Relaxed structures: Hf

One point defect at a time was put into pure Hf: Hf vacancy; B interstitial; H interstitial. The perfect cell has 36 atoms. Its lattice was held, and the atoms relaxed.

A neutral Hf vacancy in Hf (P63/mmc), 36-atom cell, relaxed in PBE (VASP):
{"group": "P-6m2", "cell": {"a": 9.604, "c": 10.115}, "sites": [["Hf", "1b", 0, 0, 0.5], ["Hf", "1c", "1/3", "2/3", 0], ["Hf", "1d", "1/3", "2/3", 0.5], ["Hf", "1e", "2/3", "1/3", 0], ["Hf", "1f", "2/3", "1/3", 0.5], ["Hf", "6l", 0.3347, 0.0038, 0], ["Hf", "6m", 0.0018, 0.3331, 0.5], ["Hf", "6n", 0.1104, 0.2209, 0.2486], ["Hf", "6n", 0.1106, 0.5553, 0.2489], ["Hf", "6n", 0.4424, 0.2212, 0.2513]]}

A neutral B interstitial in Hf (P63/mmc), 36-atom cell, relaxed in PBE (VASP):
{"group": "P-3m1", "cell": {"a": 9.604, "c": 10.115}, "sites": [["B", "1a", 0, 0, 0], ["Hf", "6i", 0.1101, 0.5551, 0.3744], ["Hf", "6i", 0.1117, 0.5558, 0.874], ["Hf", "6i", 0.112, 0.224, 0.3758], ["Hf", "6i", 0.1127, 0.2253, 0.8669], ["Hf", "6i", 0.2233, 0.4466, 0.1271], ["Hf", "6i", 0.2237, 0.4474, 0.6235]]}

A neutral H interstitial in Hf (P63/mmc), 36-atom cell, relaxed in PBE (VASP):
{"group": "P3m1", "cell": {"a": 9.604, "c": 10.115}, "sites": [["H", "1a", 0, 0, 0.0673], ["Hf", "1a", 0, 0, 0.3796], ["Hf", "1a", 0, 0, 0.8691], ["Hf", "1b", "1/3", "2/3", 0.3771], ["Hf", "1b", "1/3", "2/3", 0.8768], ["Hf", "1c", "2/3", "1/3", 0.374], ["Hf", "1c", "2/3", "1/3", 0.8749], ["Hf", "3d", 0.2221, 0.4442, 0.6272], ["Hf", "3d", 0.2225, 0.4451, 0.1272], ["Hf", "3d", 0.2244, 0.1122, 0.6267], ["Hf", "3d", 0.2269, 0.1135, 0.1304], ["Hf", "3d", 0.5556, 0.1112, 0.1261], ["Hf", "3d", 0.5556, 0.1112, 0.6259], ["Hf", "6e", 0.0002, 0.3345, 0.3768], ["Hf", "6e", 0.3344, 0.001, 0.8758]]}
